Computed properties of Na3K2F5 (R-3m)

Na3K2F5 was modelled from Na3Li2F5 (R-3m; itself made from NaF by substitution) by replacing Li by K.

Method
The geometry is from PBEsol (VASP, 520 eV cutoff) under symmetry constraints. Single-point runs followed with MS2 (VASP). Values from the machine-learned potential SevenNet-l3i5 follow a separate relaxation.

Computing times, on virtual CPUs of a shared server
Method | k-points | One run
PBEsol (VASP) | 8×8×8 | 2.5 min on 2 CPUs
MS2 (VASP) | 8×8×8 | 12 min on 4 CPUs
SevenNet-l3i5 | n/a | under 1 s on 1 CPU
One run is the wall time to compute the 10-atom cell from scratch, at fixed geometry with those k-points, plus any analysis of its bands, orbitals and charges, which differs between methods.

Properties
Property | Method and value
Band gap (eV) | PBEsol gives 6.04, MS2 gives 6.54
Formation energy (eV/atom) | PBEsol gives −2.689, SevenNet-l3i5 gives −2.737
Volume per atom (Å³) | PBEsol gives 14.75, SevenNet-l3i5 gives 15.54
Bulk modulus (GPa) | SevenNet-l3i5 gives 35
Harmonic-mean electron mass (m_e) | PBEsol gives 0.546

In PBEsol the gap is direct; the valence edge is mainly F p; the conduction edge is mainly Na s and K s.

Stability
At 0 K, SevenNet-l3i5 finds no imaginary vibration in a supercell of 40 atoms.

Structure
{"space_group": "R-3m (No. 166, hexagonal axes)", "abc_angstrom": [3.452, 3.452, 42.881], "angles": [90, 90, 120], "sites": [["K", "6c", 0, 0, 0.0983], ["F", "6c", 0, 0, 0.3932], ["F", "6c", 0, 0, 0.1967], ["F", "3a", 0, 0, 0], ["Na", "6c", 0, 0, 0.3034], ["Na", "3b", 0, 0, 0.5]]}

K has 6 F at 2.59 Å; Na has 6 F at 2.37 Å.